Relaxed structures: AlGaAs2

Films of AlGaAs2 with (100) faces were cut to different thicknesses. Each has the bulk's composition, and bare surfaces. Indices refer to the conventional cell of the ordered crystal (P-4m2). On the cubic axes of the simpler crystal in which Al and Ga aren't told apart, (100) is of the type {110}. The in-plane lattice was held at the bulk's, and all atoms relaxed.

AlGaAs2 (P-4m2), relaxed in PBE (GPAW):
{"group": "P-4m2", "cell": {"a": 4.072, "c": 11.476}, "sites": [["Al", "2g", 0, 0.5, 0.1244], ["As", "1a", 0, 0, 0], ["As", "1d", 0, 0, 0.5], ["As", "2f", 0.5, 0.5, 0.2482], ["Ga", "2g", 0, 0.5, 0.6256]]}

The (100) surface of AlGaAs2 (P-4m2), 6.1 Å film, relaxed in PBE (GPAW):
12
Lattice="4.0717 0 0 0 11.4756 0 0 0 17.0717" pbc="T T F"
As 0 4.333 6.259
As 0 10.06 6.28
Ga 2.036 3.074 6.88
Al 2.036 8.846 6.914
As 2.036 1.202 8.536
Ga 0 5.462 8.536
As 2.036 6.971 8.536
Al 0 11.2 8.536
Ga 2.036 3.074 10.192
Al 2.036 8.846 10.158
As 0 4.333 10.813
As 0 10.06 10.791

The (100) surface of AlGaAs2 (P-4m2), 10.2 Å film, relaxed in PBE (GPAW):
20
Lattice="4.0717 0 0 0 11.4756 0 0 0 21.1433" pbc="T T F"
As 0 4.374 6.265
As 0 10.107 6.282
Ga 2.036 3.165 6.962
Al 2.036 8.946 6.995
As 2.036 1.276 8.543
Ga 0 5.595 8.462
As 2.036 7.054 8.542
Al 0 11.32 8.458
Ga 2.036 2.752 10.572
As 0 4.217 10.572
Al 2.036 8.5 10.572
As 0 9.955 10.572
As 2.036 1.276 12.6
As 2.036 7.054 12.602
Ga 0 5.595 12.682
Al 0 11.32 12.685
Al 2.036 8.946 14.149
Ga 2.036 3.165 14.181
As 0 4.374 14.878
As 0 10.107 14.861

The (100) surface of AlGaAs2 (P-4m2), 14.3 Å film, relaxed in PBE (GPAW):
28
Lattice="4.0717 0 0 0 11.4756 0 0 0 25.215" pbc="T T F"
As 0 4.402 6.26
As 0 10.132 6.277
Ga 2.036 3.195 6.965
Al 2.036 8.973 6.998
Al 0 11.36 8.444
Ga 0 5.631 8.451
As 2.036 1.312 8.555
As 2.036 7.088 8.555
As 0 9.978 10.547
Ga 2.036 2.787 10.592
As 0 4.239 10.552
Al 2.036 8.537 10.588
As 2.036 1.325 12.607
Ga 0 5.66 12.607
As 2.036 7.109 12.607
Al 0 11.378 12.607
Ga 2.036 2.787 14.623
Al 2.036 8.537 14.627
As 0 4.239 14.663
As 0 9.978 14.668
As 2.036 1.312 16.66
As 2.036 7.088 16.66
Ga 0 5.631 16.764
Al 0 11.36 16.771
Ga 2.036 3.195 18.25
Al 2.036 8.973 18.217
As 0 10.132 18.938
As 0 4.402 18.955

The (100) surface of AlGaAs2 (P-4m2), 18.3 Å film, relaxed in PBE (GPAW):
36
Lattice="4.0717 0 0 0 11.4756 0 0 0 29.2866" pbc="T T F"
As 0 4.418 6.26
As 0 10.148 6.277
Ga 2.036 3.212 6.968
Al 2.036 8.991 7.001
Ga 0 5.649 8.449
Al 0 11.377 8.442
As 2.036 1.329 8.559
As 2.036 7.106 8.56
As 0 4.255 10.548
As 0 9.994 10.544
Ga 2.036 2.803 10.598
Al 2.036 8.553 10.595
As 2.036 1.348 12.619
Ga 0 5.681 12.597
As 2.036 7.128 12.619
Al 0 11.402 12.596
Ga 2.036 2.807 14.643
As 0 4.246 14.643
Al 2.036 8.558 14.643
As 0 9.984 14.643
As 2.036 1.348 16.668
Ga 0 5.681 16.689
As 2.036 7.128 16.668
Al 0 11.402 16.691
Ga 2.036 2.803 18.689
As 0 4.255 18.739
Al 2.036 8.553 18.692
As 0 9.994 18.742
As 2.036 1.329 20.728
As 2.036 7.106 20.727
Ga 0 5.649 20.838
Al 0 11.377 20.844
Ga 2.036 3.212 22.319
Al 2.036 8.991 22.286
As 0 4.418 23.026
As 0 10.148 23.009
